Trigonal HfZrSn3S5Se5 from first principles

This crystal was modelled from Zr2Sn3S5Se5 (P3m1; itself made from SnSe2 by substitution) by replacing 50% of the Zr by Hf in an ordered pattern.

How was it computed?
GPAW relaxed the cell in PBE+D3(BJ), with GPAW's PBE PAW data sets, plane waves to 550 eV, Gaussian smearing of 0.02 eV, D3(BJ) dispersion. That geometry also served for the hybrid B3LYP (VASP).

Computing times, on virtual CPUs of a shared server
Method | k-points | One run
PBE+D3(BJ) (GPAW) | 8×8×1 | 3.9 min on 4 CPUs
r2SCAN+rVV10 (VASP) | 8×8×1 | not given
B3LYP (VASP) | 4×4×1 | not given
One run is the wall time to compute the 15-atom cell from scratch, at fixed geometry with those k-points, plus any analysis of its bands, orbitals and charges, which differs between methods.

The formation energy's elemental references include the S8 molecule.

Where are the atoms?
data_HfZrSn3S5Se5
_symmetry_space_group_name_H-M 'P3m1'
_symmetry_Int_Tables_number 156
_cell_length_a 3.721
_cell_length_b 3.721
_cell_length_c 29.576
_cell_angle_alpha 90
_cell_angle_beta 90
_cell_angle_gamma 120
loop_
_atom_site_label
_atom_site_fract_x
_atom_site_fract_y
_atom_site_fract_z
S1 0.6667 0.3333 0.1474
S2 0.3333 0.6667 0.0519
S3 0.6667 0.3333 0.3492
S4 0.3333 0.6667 0.4451
S5 0.3333 0.6667 0.8554
Se1 0.3333 0.6667 0.2516
Se2 0.6667 0.3333 0.5425
Se3 0.6667 0.3333 0.751
Se4 0.3333 0.6667 0.6525
Se5 0.6667 0.3333 0.9508
Hf1 0 0 0.0053
Zr1 0 0 0.3971
Sn1 0 0 0.1969
Sn2 0 0 0.5974
Sn3 0 0 0.8059

What is known of its stability?
At 0 K, the machine-learned potential PET-OMat-S+D3(BJ) finds no imaginary vibration in a supercell of 60 atoms.

What does the calculation predict?
Property | Method and value
Band gap (eV) | PBE+D3(BJ) gives 0.38, B3LYP gives 1.52
Formation energy (eV/atom) | PBE+D3(BJ) gives −0.890
Volume per atom (Å³) | PBE+D3(BJ) gives 23.64

In PBE+D3(BJ) the gap is indirect; the valence edge is mainly Se p and S p.